Relaxed structures: Mg2InSbN4

In Mg2InSbN4, one Sb atom in 4 was replaced by Ge, As or Bi. All runs used one cell of 32 atoms, in which the atoms and the lattice relaxed.

Mg2InSbN4 (Pmn21), relaxed in r2SCAN:
{"group": "Pmn2_1", "cell": {"a": 6.832, "b": 5.943, "c": 5.487}, "sites": [["In", "2a", 0, 0.3351, 0.4991], ["Mg", "4b", 0.2492, 0.167, 0.0002], ["N", "2a", 0, 0.3489, 0.1024], ["N", "2a", 0, 0.6779, 0.6322], ["N", "4b", 0.2355, 0.8337, 0.1179], ["Sb", "2a", 0, 0.6701, 0.9954]]}

Mg2InSbN4 (Pmn21), relaxed in r2SCAN+D3(BJ):
{"group": "Pmn2_1", "cell": {"a": 6.809, "b": 5.919, "c": 5.462}, "sites": [["In", "2a", 0, 0.3344, 0.4992], ["Mg", "4b", 0.2492, 0.1669, 0.0003], ["N", "2a", 0, 0.3484, 0.102], ["N", "2a", 0, 0.678, 0.6314], ["N", "4b", 0.2356, 0.8341, 0.1183], ["Sb", "2a", 0, 0.6703, 0.9955]]}

Ge substituting for Sb in Mg2InSbN4 (Pmn21), 1 in 4, spin-polarized, relaxed in r2SCAN:
32
Lattice="0 5.9355 5.4536 0 -5.9426 5.4613 6.7718 -0.0035 5.4575" pbc="T T T"
N 0 1.925 1.869
Mg 1.684 0.959 2.705
In 0 -2.03 2.798
N 3.402 -1.904 4.753
N 1.602 0.976 4.796
N 0 -2.156 4.944
N 0 3.851 4.856
Ge 0 -3.951 5.441
Mg 1.669 -1.013 5.456
Mg 5.12 -0.963 5.451
Sb 0 1.958 5.467
In 3.419 1.986 5.453
N 4.997 -1.01 7.544
N 0 1.904 7.454
N 1.775 4.929 7.54
N 3.374 -3.872 7.642
N 1.792 -0.972 7.552
N 3.398 2.067 7.638
In 0 -2.013 8.142
Sb 3.386 -1.959 8.223
Mg 1.68 0.99 8.227
Mg 5.088 0.955 8.163
Sb 3.386 3.98 8.219
N 3.37 -1.907 10.21
N 5.259 -4.904 10.334
N 1.513 1.035 10.33
N 5.17 0.972 10.254
Mg 1.652 -0.966 10.908
Mg 5.103 -1.017 10.914
In 3.353 1.982 10.911
N 4.98 -0.976 13.01
Mg 5.092 0.987 13.685

Ge substituting for Sb in Mg2InSbN4 (Pmn21), 1 in 4, spin-polarized, relaxed in PBEsol:
32
Lattice="0 5.9474 5.4613 0 -5.9406 5.454 6.7593 0.0034 5.4576" pbc="T T T"
N 0 1.925 1.906
Mg 1.671 0.988 2.691
In 0 -2.034 2.795
N 3.393 -1.907 4.752
N 1.607 0.984 4.796
N 0 -2.165 4.938
N 0 3.868 4.853
Mg 5.11 -0.948 5.449
Ge 0 -3.969 5.482
Mg 1.665 -0.999 5.456
Sb 0 1.971 5.465
In 3.419 1.99 5.458
N 1.783 -0.962 7.549
N 4.997 -0.994 7.547
N 0 1.921 7.455
N 3.385 -3.869 7.629
N 3.374 2.075 7.633
N 1.763 4.949 7.551
In 0 -2.03 8.132
Mg 5.089 0.991 8.149
Sb 3.38 -1.957 8.212
Mg 1.673 1 8.236
Sb 3.379 3.987 8.216
N 3.366 -1.903 10.21
N 5.246 -4.896 10.32
N 1.513 1.048 10.324
N 5.152 0.988 10.254
Mg 5.094 -0.996 10.913
Mg 1.649 -0.945 10.907
In 3.341 1.993 10.916
N 4.976 -0.958 13.006
Mg 5.086 1.003 13.694

Ge substituting for Sb in Mg2InSbN4 (Pmn21), 1 in 4, spin-polarized, relaxed in r2SCAN+D3(BJ):
32
Lattice="0 5.9147 5.4316 0 -5.9166 5.4338 6.7473 -0.001 5.4327" pbc="T T T"
N 0 1.914 1.873
Mg 1.674 0.962 2.687
In 0 -2.019 2.784
N 3.389 -1.894 4.734
N 1.598 0.972 4.772
N 0 3.842 4.835
N 0 -2.147 4.925
Ge 0 -3.94 5.427
Mg 1.663 -1.003 5.431
Mg 5.102 -0.954 5.424
Sb 0 1.952 5.442
In 3.407 1.976 5.429
N 0 1.899 7.423
N 1.785 -0.962 7.515
N 4.981 -0.999 7.508
N 1.766 4.916 7.507
N 3.366 -3.856 7.608
N 3.381 2.06 7.607
In 0 -2.005 8.099
Mg 5.073 0.961 8.12
Sb 3.374 -1.947 8.183
Mg 1.673 0.989 8.192
Sb 3.373 3.968 8.182
N 3.358 -1.895 10.166
N 5.15 0.971 10.205
N 5.239 -4.882 10.282
N 1.508 1.034 10.28
Mg 1.645 -0.955 10.856
Mg 5.084 -1.004 10.864
In 3.34 1.975 10.862
N 4.962 -0.963 12.948
Mg 5.074 0.988 13.625

As substituting for Sb in Mg2InSbN4 (Pmn21), 1 in 4, relaxed in r2SCAN:
32
Lattice="0 5.9093 5.4543 0 -5.903 5.4476 6.7749 0.0031 5.4509" pbc="T T T"
N 0 1.906 1.855
Mg 1.681 0.989 2.678
In 0 -2.023 2.784
N 3.408 -1.88 4.743
N 1.603 0.969 4.779
N 0 3.836 4.845
N 0 -2.202 4.963
Mg 5.132 -0.954 5.45
As 0 -3.95 5.489
Mg 1.682 -1.006 5.455
Sb 0 1.946 5.46
In 3.413 1.983 5.458
N 0 1.897 7.439
N 1.794 -0.954 7.54
N 5.009 -0.99 7.54
N 1.766 4.916 7.544
N 3.397 -3.846 7.631
N 3.378 2.06 7.635
In 0 -1.997 8.122
Mg 5.093 0.992 8.129
Sb 3.39 -1.937 8.205
Mg 1.672 1.003 8.215
Sb 3.385 3.969 8.208
N 3.367 -1.877 10.194
N 5.172 0.972 10.229
N 5.31 -4.838 10.316
N 1.465 1.068 10.319
Mg 1.643 -0.951 10.901
Mg 5.093 -1.003 10.906
In 3.361 1.986 10.909
N 4.981 -0.951 12.991
Mg 5.103 1.006 13.666

As substituting for Sb in Mg2InSbN4 (Pmn21), 1 in 4, relaxed in PBEsol:
32
Lattice="0 5.9171 5.4564 0 -5.9101 5.4488 6.766 0.0035 5.4526" pbc="T T T"
N 0 1.915 1.859
Mg 1.678 0.992 2.68
In 0 -2.027 2.785
N 3.403 -1.888 4.748
N 1.606 0.969 4.78
N 0 3.845 4.842
N 0 -2.201 4.958
As 0 -3.951 5.49
Mg 1.677 -1.008 5.456
Mg 5.124 -0.955 5.451
Sb 0 1.953 5.462
In 3.408 1.987 5.461
N 0 1.904 7.446
N 1.787 -0.952 7.542
N 5.007 -0.989 7.543
N 1.759 4.924 7.547
N 3.393 -3.854 7.627
N 3.373 2.059 7.631
In 0 -2.001 8.127
Mg 5.088 0.995 8.132
Sb 3.385 -1.943 8.207
Mg 1.672 1.005 8.22
Sb 3.381 3.97 8.21
N 3.363 -1.885 10.201
N 5.16 0.972 10.233
N 5.299 -4.846 10.32
N 1.467 1.068 10.323
Mg 1.642 -0.952 10.904
Mg 5.089 -1.004 10.909
In 3.358 1.991 10.914
N 4.979 -0.949 12.995
Mg 5.094 1.009 13.672

As substituting for Sb in Mg2InSbN4 (Pmn21), 1 in 4, relaxed in r2SCAN+D3(BJ):
32
Lattice="0 5.8852 5.4307 0 -5.8786 5.4235 6.752 0.0033 5.4271" pbc="T T T"
N 0 1.897 1.85
Mg 1.675 0.984 2.666
In 0 -2.012 2.772
N 3.397 -1.872 4.727
N 1.598 0.962 4.755
N 0 3.823 4.825
N 0 -2.19 4.944
Mg 1.675 -1.001 5.431
Mg 5.115 -0.949 5.425
Sb 0 1.938 5.436
In 3.401 1.97 5.434
As 0 -3.934 5.466
N 0 1.889 7.41
N 4.993 -0.984 7.505
N 1.788 -0.947 7.505
N 1.759 4.898 7.509
N 3.386 -3.833 7.6
N 3.366 2.049 7.603
In 0 -1.985 8.085
Mg 5.077 0.988 8.093
Sb 3.378 -1.928 8.169
Mg 1.667 0.999 8.18
Sb 3.374 3.954 8.172
N 3.355 -1.868 10.154
N 5.154 0.966 10.182
N 5.292 -4.82 10.269
N 1.46 1.062 10.273
Mg 5.077 -0.998 10.858
Mg 1.637 -0.946 10.852
In 3.351 1.974 10.861
N 4.964 -0.943 12.932
Mg 5.085 1.002 13.607

Bi substituting for Sb in Mg2InSbN4 (Pmn21), 1 in 4, relaxed in r2SCAN:
32
Lattice="0 5.9597 5.5064 0 -5.9668 5.514 6.8638 -0.0035 5.5102" pbc="T T T"
N 0 1.914 2.133
In 0 -1.978 2.735
Mg 1.738 0.989 2.781
N 3.423 -1.933 4.775
N 0 -1.984 4.905
N 1.615 0.998 4.878
N 0 3.886 4.969
Bi 0 -4.001 5.534
Mg 1.722 -0.985 5.51
Mg 5.133 -1.019 5.515
Sb 0 1.967 5.54
In 3.421 1.998 5.515
N 0 1.923 7.541
N 1.814 -1.009 7.612
N 5.034 -0.992 7.613
N 1.83 4.971 7.609
N 3.426 -3.883 7.694
N 3.438 2.08 7.69
Mg 1.734 0.987 8.236
In 0 -1.989 8.3
Sb 3.429 -1.976 8.29
Mg 5.126 0.986 8.291
Sb 3.434 3.988 8.286
N 5.162 -5.032 10.331
N 3.441 -1.937 10.285
N 1.702 0.931 10.327
N 5.249 0.995 10.388
Mg 1.731 -1.022 11.025
Mg 5.142 -0.988 11.02
In 3.443 1.994 11.025
N 5.05 -1.013 13.122
Mg 5.13 0.983 13.746

Bi substituting for Sb in Mg2InSbN4 (Pmn21), 1 in 4, relaxed in PBEsol:
32
Lattice="0 5.9651 5.5057 0 -5.9726 5.5139 6.855 -0.0038 5.5098" pbc="T T T"
N 0 1.92 2.134
In 0 -1.983 2.736
Mg 1.736 0.991 2.78
N 3.419 -1.94 4.779
N 0 -1.986 4.9
N 1.617 0.997 4.878
N 0 3.894 4.962
Bi 0 -4.001 5.534
Mg 1.719 -0.987 5.51
Mg 5.127 -1.02 5.514
Sb 0 1.973 5.538
In 3.417 2.001 5.515
N 0 1.93 7.543
N 1.806 -1.009 7.612
N 5.033 -0.992 7.613
N 1.822 4.977 7.609
N 3.422 -3.891 7.688
N 3.433 2.077 7.684
Mg 1.731 0.989 8.235
In 0 -1.995 8.3
Sb 3.425 -1.982 8.289
Mg 5.119 0.987 8.289
Sb 3.43 3.987 8.285
N 5.152 -5.037 10.332
N 3.436 -1.944 10.289
N 1.703 0.932 10.328
N 5.238 0.993 10.387
Mg 1.728 -1.024 11.024
Mg 5.136 -0.991 11.019
In 3.438 1.998 11.025
N 5.049 -1.013 13.122
Mg 5.124 0.985 13.745

Bi substituting for Sb in Mg2InSbN4 (Pmn21), 1 in 4, relaxed in r2SCAN+D3(BJ):
32
Lattice="0 5.9349 5.4818 0 -5.9422 5.4897 6.8407 -0.0036 5.4858" pbc="T T T"
N 0 1.905 2.127
In 0 -1.967 2.722
Mg 1.732 0.985 2.768
N 3.412 -1.924 4.758
N 0 -1.973 4.885
N 1.61 0.991 4.855
N 0 3.873 4.949
Bi 0 -3.986 5.509
Mg 1.716 -0.981 5.485
Mg 5.116 -1.015 5.49
Sb 0 1.958 5.515
In 3.41 1.986 5.49
N 0 1.914 7.511
N 1.807 -1.003 7.576
N 5.018 -0.986 7.577
N 1.823 4.953 7.573
N 3.414 -3.871 7.662
N 3.426 2.068 7.658
Mg 1.728 0.982 8.198
Sb 3.423 3.972 8.249
In 0 -1.977 8.263
Sb 3.418 -1.967 8.253
Mg 5.108 0.981 8.253
N 3.429 -1.928 10.244
N 5.145 -5.014 10.283
N 1.696 0.924 10.279
N 5.231 0.988 10.34
Mg 1.725 -1.018 10.976
Mg 5.125 -0.984 10.971
In 3.431 1.982 10.976
N 5.034 -1.007 13.062
Mg 5.113 0.978 13.684
